Relaxed structures: Cd2Hg2ZnS5

In Cd2Hg2ZnS5, one Hg atom in 6 was replaced by Li, Al or Ga. All runs used one cell of 30 atoms, in which the atoms and the lattice relaxed.

Cd2Hg2ZnS5 (F222), relaxed in r2SCAN:
{"group": "F222", "cell": {"a": 5.77, "b": 5.771, "c": 29.251}, "sites": [["Cd", "8g", 0, 0, 0.3016], ["Hg", "8g", 0, 0, 0.0942], ["S", "4c", 0.25, 0.25, 0.25], ["S", "8h", 0.25, 0.25, 0.0413], ["S", "8h", 0.25, 0.25, 0.647], ["Zn", "4b", 0, 0, 0.5]]}

Cd2Hg2ZnS5 (F222), relaxed in PBEsol:
{"group": "F222", "cell": {"a": 5.726, "b": 5.728, "c": 28.955}, "sites": [["Cd", "8g", 0, 0, 0.3015], ["Hg", "8g", 0, 0, 0.0944], ["S", "4c", 0.25, 0.25, 0.25], ["S", "8h", 0.25, 0.25, 0.0416], ["S", "8h", 0.25, 0.25, 0.6471], ["Zn", "4b", 0, 0, 0.5]]}

Cd2Hg2ZnS5 (F222), relaxed in r2SCAN+D3(BJ):
{"group": "F222", "cell": {"a": 5.738, "b": 5.739, "c": 29.121}, "sites": [["Cd", "8g", 0, 0, 0.3016], ["Hg", "8g", 0, 0, 0.0941], ["S", "4c", 0.25, 0.25, 0.25], ["S", "8h", 0.25, 0.25, 0.0413], ["S", "8h", 0.25, 0.25, 0.647], ["Zn", "4b", 0, 0, 0.5]]}

Cd2Hg2ZnS5 (started in F222), relaxed in HSE06:
{"group": "I-4m2", "cell": {"a": 4.094, "c": 29.202}, "sites": [["Cd", "4e", 0, 0, 0.3016], ["Hg", "4e", 0, 0, 0.0946], ["S", "2d", 0, 0.5, 0.75], ["S", "4f", 0, 0.5, 0.147], ["S", "4f", 0, 0.5, 0.5421], ["Zn", "2b", 0, 0, 0.5]]}

Li substituting for Hg in Cd2Hg2ZnS5 (F222), 1 in 6, relaxed in r2SCAN:
30
Lattice="4.0283 4.0386 0 8.0718 -4.0538 0 -2.0141 -2.0193 -14.6517" pbc="T T T"
S -0.004 -2.02 -13.461
S 4.042 -2.029 -13.461
S 8.069 -2.032 -13.465
Hg 2.019 -2.024 -11.922
Hg 6.053 -2.027 -11.911
Hg 2.013 2.017 -11.911
S 6.055 -4.051 -10.349
S 2.018 -0.005 -10.348
S 6.048 -0.005 -10.348
Cd 0 -0.003 -8.811
Cd 4.033 -0.005 -8.802
Cd 8.067 -0.007 -8.811
S 4.033 -2.031 -7.297
S 8.069 -2.032 -7.302
S 4.034 2.021 -7.297
Cd 2.019 -2.024 -5.722
Cd 6.057 -1.999 -5.744
Cd 2.009 1.989 -5.744
S 10.083 -0.013 -4.264
S 2.131 -0.002 -4.24
S 5.935 -0.008 -4.24
Hg 0.092 -0.086 -2.775
Li 4.033 -0.005 -2.758
Hg 7.974 0.076 -2.775
S 8.069 -2.032 -1.26
S 4.031 -1.936 -1.273
S 4.035 1.926 -1.273
Zn 6.025 -2.034 -0.075
Zn 2.041 2.023 -0.075
Zn 6.047 2.014 -0.083

Li substituting for Hg in Cd2Hg2ZnS5 (F222), 1 in 6, relaxed in PBEsol:
30
Lattice="3.9972 4.008 0 8.0081 -4.0216 0 -1.9986 -2.004 -14.5067" pbc="T T T"
S -0.003 -2.004 -13.321
S 4.01 -2.013 -13.321
S 8.006 -2.015 -13.323
Hg 2.003 -2.009 -11.797
Hg 6.005 -2.01 -11.787
Hg 1.999 2.001 -11.787
S 6.007 -4.019 -10.244
S 2.003 -0.005 -10.243
S 6.001 -0.004 -10.243
Cd 0 -0.003 -8.723
Cd 4.002 -0.005 -8.713
Cd 8.003 -0.006 -8.723
S 4.001 -2.015 -7.225
S 8.006 -2.015 -7.229
S 4.003 2.006 -7.225
Cd 2.003 -2.009 -5.669
Cd 6.009 -1.982 -5.69
Cd 1.994 1.973 -5.69
S 2.116 -0.003 -4.202
S 5.888 -0.007 -4.202
S 10.004 -0.011 -4.225
Hg 0.086 -0.079 -2.753
Hg 7.917 0.07 -2.753
Li 4.002 -0.005 -2.733
S 8.006 -2.015 -1.256
S 3.999 -1.921 -1.269
S 4.004 1.912 -1.269
Zn 5.977 -2.018 -0.071
Zn 2.026 2.009 -0.071
Zn 6 1.999 -0.08

Li substituting for Hg in Cd2Hg2ZnS5 (F222), 1 in 6, relaxed in r2SCAN+D3(BJ):
30
Lattice="4.0032 4.0124 0 8.0246 -4.0305 0 -2.0016 -2.0062 -14.585" pbc="T T T"
S -0.006 -2.008 -13.404
S 4.021 -2.016 -13.404
S 8.022 -2.021 -13.411
Hg 2.008 -2.012 -11.873
Hg 6.02 -2.015 -11.858
Hg 1.998 2.003 -11.858
S 6.02 -4.028 -10.303
S 2.007 -0.006 -10.302
S 6.012 -0.006 -10.302
Cd 0 -0.003 -8.77
Cd 4.009 -0.006 -8.761
Cd 8.018 -0.009 -8.77
S 4.007 -2.02 -7.261
S 8.022 -2.021 -7.264
S 4.011 2.008 -7.261
Cd 2.008 -2.012 -5.688
Cd 6.021 -1.986 -5.714
Cd 1.998 1.973 -5.714
S 2.132 -0.002 -4.21
S 5.887 -0.01 -4.21
S 10.023 -0.015 -4.241
Hg 0.094 -0.089 -2.763
Hg 7.924 0.076 -2.763
Li 4.009 -0.006 -2.74
S 8.022 -2.021 -1.259
S 4.008 -1.915 -1.274
S 4.011 1.903 -1.274
Zn 5.99 -2.02 -0.079
Zn 2.029 2.008 -0.079
Zn 6.011 2 -0.087

Li substituting for Hg in Cd2Hg2ZnS5 (F222), 1 in 6, relaxed in HSE06:
30
Lattice="4.035 4.0496 0 8.0773 -4.0568 0 -2.0175 -2.0248 -14.6874" pbc="T T T"
S -0.002 -2.024 -13.472
S 4.042 -2.03 -13.472
S 8.076 -2.031 -13.472
Hg 2.02 -2.027 -11.934
Hg 6.055 -2.028 -11.926
Hg 2.02 2.023 -11.926
S 6.059 -4.056 -10.378
S 2.02 -0.002 -10.378
S 6.055 -0.002 -10.378
Cd 0 -0.004 -8.831
Cd 4.037 -0.002 -8.824
Cd 8.075 -0.001 -8.831
S 4.035 -2.031 -7.32
S 8.076 -2.031 -7.324
S 4.039 2.026 -7.32
Cd 6.061 -1.999 -5.765
Cd 2.014 1.994 -5.765
Cd 2.02 -2.027 -5.742
S 2.117 -0.001 -4.256
S 5.958 -0.004 -4.256
S 10.094 -0.006 -4.277
Hg 0.085 -0.079 -2.789
Li 4.037 -0.002 -2.782
Hg 7.99 0.074 -2.789
S 8.076 -2.031 -1.274
S 4.034 -1.949 -1.291
S 4.041 1.944 -1.291
Zn 6.028 -2.035 -0.068
Zn 2.047 2.03 -0.068
Zn 6.055 2.022 -0.081

Al substituting for Hg in Cd2Hg2ZnS5 (F222), 1 in 6, relaxed in r2SCAN:
30
Lattice="4.1084 4.0729 0 8.1946 -4.0506 0 -2.0542 -2.0364 -14.4996" pbc="T T T"
S 8.198 -2.018 -13.407
S -0.03 -2.065 -13.342
S 4.123 -1.993 -13.342
Hg 2.047 -2.029 -11.782
Hg 6.186 -2.032 -11.781
Hg 10.211 -2.004 -11.781
S 6.144 -4.054 -10.213
S 2.036 0.013 -10.225
S 6.166 0.002 -10.225
Cd 4.101 0.007 -8.757
Cd 8.191 -4.037 -8.722
Cd 8.206 0.001 -8.722
S 4.051 -2.025 -7.201
S 8.198 -2.018 -7.152
S 4.151 2.039 -7.201
Cd 2.047 -2.029 -5.665
Cd 6.1 -1.986 -5.738
Cd 2.102 2 -5.738
S 10.252 0.019 -4.279
S 2.277 0.001 -4.077
S 5.925 0.014 -4.077
Hg 8.179 -4.043 -2.763
Hg 8.217 0.007 -2.763
Al 4.101 0.007 -2.717
S 4.1 -1.834 -1.356
S 4.102 1.848 -1.356
S 8.198 -2.018 -1.224
Zn 6.155 2.044 -0.064
Zn 6.156 -1.976 -0.037
Zn 2.046 1.991 -0.037

Al substituting for Hg in Cd2Hg2ZnS5 (F222), 1 in 6, relaxed in PBEsol:
30
Lattice="4.0732 4.0419 0 8.124 -4.0195 0 -2.0366 -2.021 -14.3768" pbc="T T T"
S 8.128 -2.002 -13.275
S -0.025 -2.046 -13.217
S 4.084 -1.981 -13.217
Hg 2.029 -2.013 -11.675
Hg 6.127 -2.014 -11.675
Hg 10.129 -1.991 -11.675
S 6.091 -4.023 -10.13
S 2.02 0.011 -10.139
S 6.112 0.004 -10.139
Cd 8.12 -4.005 -8.65
Cd 4.066 0.007 -8.68
Cd 8.135 0 -8.65
S 4.022 -2.01 -7.147
S 8.128 -2.002 -7.098
S 4.11 2.025 -7.147
Cd 6.05 -1.98 -5.693
Cd 2.081 1.995 -5.693
Cd 2.029 -2.013 -5.632
S 10.164 0.019 -4.233
S 2.235 0.002 -4.061
S 5.896 0.013 -4.061
Hg 8.118 -4.017 -2.74
Al 4.066 0.007 -2.701
Hg 8.137 0.012 -2.74
S 4.064 -1.837 -1.339
S 4.067 1.852 -1.339
S 8.128 -2.002 -1.221
Zn 6.102 2.028 -0.057
Zn 6.102 -1.966 -0.033
Zn 2.03 1.981 -0.033

Al substituting for Hg in Cd2Hg2ZnS5 (F222), 1 in 6, relaxed in r2SCAN+D3(BJ):
30
Lattice="4.0873 4.051 0 8.1502 -4.0265 0 -2.0437 -2.0255 -14.4309" pbc="T T T"
S -0.031 -2.054 -13.279
S 4.102 -1.981 -13.279
S 8.154 -2.005 -13.347
Hg 2.036 -2.017 -11.731
Hg 6.155 -2.02 -11.728
Hg 10.153 -1.99 -11.728
S 6.111 -4.031 -10.165
S 2.024 0.013 -10.178
S 6.134 0.003 -10.178
Cd 8.146 -4.013 -8.68
Cd 4.079 0.008 -8.719
Cd 8.163 0.003 -8.68
S 4.028 -2.011 -7.167
S 4.13 2.028 -7.167
S 8.154 -2.005 -7.117
Cd 6.067 -1.967 -5.71
Cd 2.091 1.984 -5.71
Cd 2.036 -2.017 -5.635
S 10.198 0.02 -4.262
S 2.262 0.001 -4.055
S 5.896 0.016 -4.055
Hg 8.133 -4.018 -2.75
Hg 8.175 0.008 -2.75
Al 4.079 0.008 -2.699
S 4.077 -1.826 -1.346
S 4.081 1.843 -1.346
S 8.154 -2.005 -1.215
Zn 6.123 2.034 -0.065
Zn 6.119 -1.964 -0.038
Zn 2.04 1.98 -0.038

Ga substituting for Hg in Cd2Hg2ZnS5 (F222), 1 in 6, relaxed in r2SCAN:
30
Lattice="4.1145 4.0721 0 8.2102 -4.0533 0 -2.0573 -2.0361 -14.4942" pbc="T T T"
S 8.213 -2.02 -13.389
S -0.026 -2.063 -13.33
S 4.128 -1.997 -13.33
Hg 2.051 -2.03 -11.779
Hg 6.194 -2.032 -11.778
Hg 10.233 -2.008 -11.778
S 6.156 -4.056 -10.211
S 2.041 0.011 -10.222
S 6.175 0.002 -10.222
Cd 4.108 0.006 -8.755
Cd 8.207 -4.04 -8.723
Cd 8.22 -0.001 -8.723
S 4.062 -2.026 -7.204
S 8.213 -2.02 -7.158
S 4.154 2.038 -7.204
Cd 2.051 -2.03 -5.671
Cd 6.114 -1.989 -5.741
Cd 2.103 2.001 -5.741
S 10.271 0.016 -4.28
S 2.257 0.001 -4.086
S 5.959 0.011 -4.086
Hg 8.195 -4.035 -2.772
Hg 8.231 -0.006 -2.772
Ga 4.108 0.006 -2.707
S 4.109 -1.864 -1.336
S 4.108 1.876 -1.336
S 8.213 -2.02 -1.212
Zn 6.166 2.042 -0.058
Zn 6.167 -1.981 -0.032
Zn 2.049 1.994 -0.032

Ga substituting for Hg in Cd2Hg2ZnS5 (F222), 1 in 6, relaxed in PBEsol:
30
Lattice="4.0782 4.0419 0 8.1369 -4.0223 0 -2.0391 -2.021 -14.3734" pbc="T T T"
S 8.14 -2.005 -13.26
S -0.023 -2.044 -13.207
S 4.088 -1.985 -13.207
Hg 2.033 -2.014 -11.674
Hg 6.134 -2.015 -11.672
Hg 10.146 -1.994 -11.672
S 6.101 -4.026 -10.129
S 2.024 0.009 -10.138
S 6.119 0.004 -10.138
Cd 8.133 -4.009 -8.652
Cd 4.072 0.007 -8.68
Cd 8.147 0 -8.652
S 4.032 -2.011 -7.15
S 8.14 -2.005 -7.107
S 4.112 2.024 -7.15
Cd 6.064 -1.981 -5.696
Cd 2.08 1.994 -5.696
Cd 2.033 -2.014 -5.639
S 10.179 0.016 -4.236
S 2.213 0.002 -4.071
S 5.931 0.011 -4.071
Hg 8.128 -4.014 -2.744
Ga 4.072 0.007 -2.697
Hg 8.152 0.005 -2.744
S 4.072 -1.864 -1.319
S 4.071 1.877 -1.319
S 8.14 -2.005 -1.212
Zn 6.111 2.028 -0.051
Zn 6.111 -1.97 -0.029
Zn 2.032 1.984 -0.029

Ga substituting for Hg in Cd2Hg2ZnS5 (F222), 1 in 6, relaxed in r2SCAN+D3(BJ):
30
Lattice="4.0929 4.0519 0 8.1635 -4.0294 0 -2.0465 -2.0259 -14.4262" pbc="T T T"
S -0.027 -2.052 -13.269
S 4.105 -1.985 -13.269
S 8.167 -2.007 -13.331
Hg 2.039 -2.018 -11.728
Hg 6.162 -2.02 -11.724
Hg 10.173 -1.994 -11.724
S 6.121 -4.033 -10.164
S 2.029 0.011 -10.176
S 6.142 0.004 -10.176
Cd 8.159 -4.017 -8.682
Cd 4.085 0.007 -8.717
Cd 8.175 0.003 -8.682
S 4.038 -2.013 -7.17
S 4.133 2.028 -7.17
S 8.167 -2.007 -7.125
Cd 6.079 -1.97 -5.714
Cd 2.092 1.985 -5.714
Cd 2.039 -2.018 -5.641
S 10.214 0.019 -4.265
S 2.241 0.001 -4.064
S 5.93 0.013 -4.064
Hg 8.145 -4.012 -2.756
Hg 8.19 -0.002 -2.756
Ga 4.085 0.007 -2.692
S 4.085 -1.856 -1.327
S 4.086 1.871 -1.327
S 8.167 -2.007 -1.205
Zn 6.132 2.033 -0.059
Zn 6.129 -1.969 -0.033
Zn 2.042 1.984 -0.033
